Relaxed structures: MnFeTi2O6

In MnFeTi2O6, one Ti atom in 8 (site 2 of 2) was replaced by V, Zr or Sn. All runs used one cell of 40 atoms, in which the atoms and the lattice relaxed.

MnFeTi2O6 (R3), spin-polarized, not the ground state, relaxed in PBEsol:
{"group": "R3", "cell": {"a": 5.068, "c": 13.877}, "sites": [["Fe", "3a", 0, 0, 0.6451], ["Mn", "3a", 0, 0, 0.3576], ["O", "9b", 0.0184, 0.6439, 0.4198], ["O", "9b", 0.0296, 0.3516, 0.9126], ["Ti", "3a", 0, 0, 0.1476], ["Ti", "3a", 0, 0, 0.8525]]}

V substituting for Ti (site 2 of 2) in MnFeTi2O6 (R3), 1 in 8, spin-polarized, not the ground state, relaxed in PBEsol (doubtful):
{"group": "R3", "cell": {"a": 10.1, "c": 13.877}, "sites": [["Fe", "3a", 0, 0, 0.6436], ["Fe", "9b", 0.0031, 0.4997, 0.6463], ["Mn", "3a", 0, 0, 0.3558], ["Mn", "9b", 0.1662, 0.3337, 0.691], ["O", "9b", 0.0004, 0.8462, 0.2458], ["O", "9b", 0.0065, 0.3482, 0.2458], ["O", "9b", 0.0082, 0.8267, 0.5788], ["O", "9b", 0.019, 0.1721, 0.087], ["O", "9b", 0.0202, 0.6761, 0.0859], ["O", "9b", 0.1552, 0.4786, 0.0861], ["O", "9b", 0.1576, 0.0116, 0.753], ["O", "9b", 0.1725, 0.6816, 0.5795], ["Ti", "3a", 0, 0, 0.8525], ["Ti", "9b", 0.0014, 0.5004, 0.1478], ["Ti", "9b", 0.005, 0.5036, 0.852], ["V", "3a", 0, 0, 0.1513]]}

Zr substituting for Ti (site 2 of 2) in MnFeTi2O6 (R3), 1 in 8, spin-polarized, not the ground state, relaxed in PBEsol:
{"group": "R3", "cell": {"a": 10.212, "c": 13.925}, "sites": [["Fe", "3a", 0, 0, 0.6468], ["Fe", "9b", 0.1651, 0.8304, 0.9776], ["Mn", "3a", 0, 0, 0.3621], ["Mn", "9b", 0.0027, 0.5029, 0.3565], ["O", "9b", 0.0063, 0.3483, 0.2457], ["O", "9b", 0.0097, 0.8451, 0.2474], ["O", "9b", 0.0108, 0.8294, 0.5798], ["O", "9b", 0.0198, 0.6746, 0.0877], ["O", "9b", 0.0254, 0.1896, 0.0827], ["O", "9b", 0.1568, 0.4838, 0.0885], ["O", "9b", 0.157, 0.0115, 0.7529], ["O", "9b", 0.174, 0.6831, 0.5787], ["Ti", "3a", 0, 0, 0.8519], ["Ti", "9b", 0.1673, 0.8309, 0.4811], ["Ti", "9b", 0.1691, 0.3422, 0.1861], ["Zr", "3a", 0, 0, 0.1455]]}

Sn substituting for Ti (site 2 of 2) in MnFeTi2O6 (R3), 1 in 8, spin-polarized, not the ground state, relaxed in PBEsol:
{"group": "R3", "cell": {"a": 10.208, "c": 13.932}, "sites": [["Fe", "3a", 0, 0, 0.6477], ["Fe", "9b", 0.0011, 0.5025, 0.6433], ["Mn", "3a", 0, 0, 0.363], ["Mn", "9b", 0.002, 0.5038, 0.3567], ["O", "9b", 0.0071, 0.3495, 0.2462], ["O", "9b", 0.0075, 0.8443, 0.2463], ["O", "9b", 0.0104, 0.8292, 0.5802], ["O", "9b", 0.021, 0.6742, 0.0873], ["O", "9b", 0.0242, 0.1883, 0.0828], ["O", "9b", 0.1562, 0.4817, 0.0887], ["O", "9b", 0.157, 0.0109, 0.7529], ["O", "9b", 0.1737, 0.6832, 0.5781], ["Sn", "3a", 0, 0, 0.1479], ["Ti", "3a", 0, 0, 0.8513], ["Ti", "9b", 0.1679, 0.8305, 0.4814], ["Ti", "9b", 0.1695, 0.3438, 0.1863]]}
